Crystal record: RbK5AsBi (P-6m2)

RbK5AsBi was derived from K6AsBi (P-6m2) by replacing 16.7% of the K by Rb in an ordered pattern.

HSE06: hybrid DFT (VASP), gave the structure
r2SCAN: meta-GGA DFT (VASP), relaxed for itself
MACE-MPA-0: machine-learned potential, relaxed for itself
SCAN+rVV10: meta-GGA DFT (VASP), relaxed for itself

Computing times, on virtual CPUs of a shared Intel Xeon server
Method | k-points | One run
HSE06 (VASP) | 3×3×2 | 5.5 min on 12 CPUs
r2SCAN (VASP) | 7×7×4 | 3.8 min on 2 CPUs
SCAN+rVV10 (VASP) | 7×7×4 | 3 min on 4 CPUs
MN12-SX (VASP) | 4×4×2 | 8.8 min on 16 CPUs
MACE-MPA-0 | n/a | under 1 s on 1 CPU
One run is the wall time to compute the 8-atom cell from scratch, at fixed geometry with those k-points, plus any analysis of its bands, orbitals and charges, which differs between methods. Semilocal runs correct the energies, forces and stresses of HSE06 (VASP) for a coarse k-mesh, and a single run's time leaves them out.

Spin-orbit coupling is left out of the properties listed below, though the crystal holds Bi. SCAN+rVV10 is the meta-GGA SCAN with nonlocal correlation for dispersion forces. SCAN+rVV10 typically makes a semiconductor's gap 0.8 eV too narrow. The HSE06 k-mesh is coarse, which can put its gap about 0.05 eV off.

The crystal is hexagonal (P-6m2). Its primitive cell in POSCAR format:
RbK5AsBi
1.0
3.0654 0 5.3093
-6.1307 0 0
0 -10.6025 0
Rb K As Bi
1 5 1 1
Direct
0 0 0
0 0 0.5
0.3333 0.6667 0.3367
0.3333 0.6667 0.6633
0.6667 0.3333 0.1792
0.6667 0.3333 0.8208
0.6667 0.3333 0.5
0.3333 0.6667 0

Method | Band gap (eV) | Formation energy (eV/atom) | Volume per atom (Å³) | Bulk modulus (GPa)
HSE06 | 0.32 | −0.364 | 43.14 | n/a
r2SCAN | 0.24 | −0.450 | 42.81 | n/a
MACE-MPA-0 | n/a | −0.312 | 43.50 | 12
SCAN+rVV10 | 0.17 | −0.407 | 41.72 | n/a

In HSE06 the conduction edge is mainly K s, As s and Bi s.

At 0 K, MACE-MPA-0 finds no imaginary vibration in a supercell of 32 atoms. Its HSE06 energy of mixing from K6AsBi and Rb6AsBi in the P-6m2 structure is +17 meV/atom.